Relaxed structures: NiSi

Shear strain was applied to NiSi between [001] and [010]. The strain is the decrease of the right angle between them, in hundredths of a radian. Only the atoms relaxed in the strained cells.

NiSi (Pmmn), relaxed in SCAN (VASP):
{"group": "Pmmn", "origin": 2, "cell": {"a": 2.943, "b": 3.269, "c": 4.657}, "sites": [["Ni", "2a", 0.25, 0.25, 0.8412], ["Si", "2a", 0.25, 0.25, 0.3397]]}

NiSi (Pmmn), relaxed in rev-vdW-DF2 (CP2K):
{"group": "Pmmn", "origin": 2, "cell": {"a": 3.047, "b": 3.257, "c": 4.691}, "sites": [["Ni", "2a", 0.25, 0.25, 0.8413], ["Si", "2a", 0.25, 0.25, 0.3406]]}

NiSi (Pmmn), +1.12% shear strain between [001] and [010], relaxed in MS-B86bl (VASP):
{"group": "P2_1/m", "cell": {"a": 3.243, "b": 2.997, "c": 4.683, "beta": 90.64}, "sites": [["Ni", "2e", 0.2493, 0.25, 0.1559], ["Si", "2e", 0.2503, 0.25, 0.6577]]}

NiSi (Pmmn), +1.12% shear strain between [001] and [010], relaxed in SCAN (VASP):
{"group": "P2_1/m", "cell": {"a": 3.267, "b": 2.943, "c": 4.658, "beta": 90.64}, "sites": [["Ni", "2e", 0.2501, 0.25, 0.1588], ["Si", "2e", 0.2499, 0.25, 0.6603]]}

NiSi (Pmmn), +1.12% shear strain between [001] and [010], relaxed in HSE06 (our DFT code):
{"group": "P2_1/m", "cell": {"a": 3.217, "b": 3.011, "c": 4.669, "beta": 90.64}, "sites": [["Ni", "2e", 0.2496, 0.25, 0.1573], ["Si", "2e", 0.25, 0.25, 0.6583]]}

NiSi (Pmmn), +2.25% shear strain between [001] and [010], relaxed in MS-B86bl (VASP):
{"group": "P2_1/m", "cell": {"a": 3.243, "b": 2.997, "c": 4.683, "beta": 91.29}, "sites": [["Ni", "2e", 0.2487, 0.25, 0.1559], ["Si", "2e", 0.2505, 0.25, 0.6578]]}

NiSi (Pmmn), +2.25% shear strain between [001] and [010], relaxed in HSE06 (our DFT code):
{"group": "P2_1/m", "cell": {"a": 3.217, "b": 3.011, "c": 4.669, "beta": 91.29}, "sites": [["Ni", "2e", 0.2492, 0.25, 0.1573], ["Si", "2e", 0.2501, 0.25, 0.6583]]}

NiSi (Pmmn), +3.38% shear strain between [001] and [010], relaxed in MS-B86bl (VASP):
{"group": "P2_1/m", "cell": {"a": 3.243, "b": 2.997, "c": 4.684, "beta": 91.94}, "sites": [["Ni", "2e", 0.2483, 0.25, 0.156], ["Si", "2e", 0.2506, 0.25, 0.6578]]}

NiSi (Pmmn), +3.38% shear strain between [001] and [010], relaxed in SCAN (VASP):
{"group": "P2_1/m", "cell": {"a": 3.268, "b": 2.943, "c": 4.659, "beta": 91.94}, "sites": [["Ni", "2e", 0.2497, 0.25, 0.1587], ["Si", "2e", 0.2499, 0.25, 0.6602]]}

NiSi (Pmmn), +3.38% shear strain between [001] and [010], relaxed in HSE06 (our DFT code):
{"group": "P2_1/m", "cell": {"a": 3.217, "b": 3.011, "c": 4.669, "beta": 91.94}, "sites": [["Ni", "2e", 0.2488, 0.25, 0.1574], ["Si", "2e", 0.2501, 0.25, 0.6584]]}

NiSi (Pmmn), +3.38% shear strain between [001] and [010], relaxed in rev-vdW-DF2 (CP2K):
{"group": "P2_1/m", "cell": {"a": 3.258, "b": 3.046, "c": 4.692, "beta": 91.94}, "sites": [["Ni", "2e", 0.247, 0.25, 0.1588], ["Si", "2e", 0.2514, 0.25, 0.6595]]}
